Crystal record: V2N (P42/mnm)

V2N was built from Ti2N (P42/mnm) by replacing Ti by V.

Method
We optimised the atoms and lattice with plane-wave PBE in VASP, keeping the symmetry. For comparison we relaxed it with the machine-learned potential MACE-MPA-0.

Computing times, on virtual CPUs of a shared server
Method | k-points | One run
PBE (VASP) | 8×8×13 | 86 s on 1 CPU
SCAN (VASP) | 8×8×13 | 2.8 min on 4 CPUs
MACE-MPA-0 | n/a | under 1 s on 1 CPU
One run is the wall time to compute the 6-atom cell from scratch, at fixed geometry with those k-points, plus any analysis of its bands, orbitals and charges, which differs between methods.

A machine-learned potential finds that this structure, once disturbed, distorts and gains at least 79 meV per atom. The plasma energy is the unscreened one, from the bands' slopes on the Fermi surface, which was sampled on a fine grid of its own, and not on the k-mesh. It is not the plasmon's energy, which is shifted by transitions between bands. Among metals that have been measured, Drude fits to optical data mostly come within 10% of such values for simple and noble metals. They are up to about 40% lower for transition metals and their compounds, and lower still for strongly correlated ones. The mean over directions is a root mean square. The product ρλ of resistivity and mean free path follows from the Fermi surface alone, which was sampled on a fine grid of its own, and not on the k-mesh. It assumes one mean free path λ for all electrons, and gives neither ρ nor λ by itself. The smaller it is, the less resistivity a thin film's or wire's surfaces add. As a guide to real films it is rough: among metals that have been measured, fits to resistivity against thickness match it for some, and are larger for most, at times tenfold. The mean over directions is a harmonic one.

Structure
The crystal is tetragonal (P42/mnm). Its primitive cell in POSCAR format:
V2N
1.0
4.7361 0 0
0 4.7361 0
0 0 2.8734
N V
2 4
Direct
0.5 0.5 0.5
0 0 0
0.7933 0.2067 0.5
0.7067 0.7067 0
0.2067 0.7933 0.5
0.2933 0.2933 0

Properties
Property | PBE | MACE-MPA-0
Formation energy (eV/atom) | −0.908 | −0.977
Volume per atom (Å³) | 10.74 | 10.81
Drude plasma energy (mean over directions), in eV | 4.12 | n/a
Resistivity times mean free path, ρλ (mean over directions), in 10⁻¹⁶ Ω m² | 8.2 | n/a

It has no band gap in PBE, and the states at the Fermi level are mainly V d.

Stability
At 0 K, PBE finds it unstable, with imaginary vibration at the zone centre (down to 104i cm⁻¹).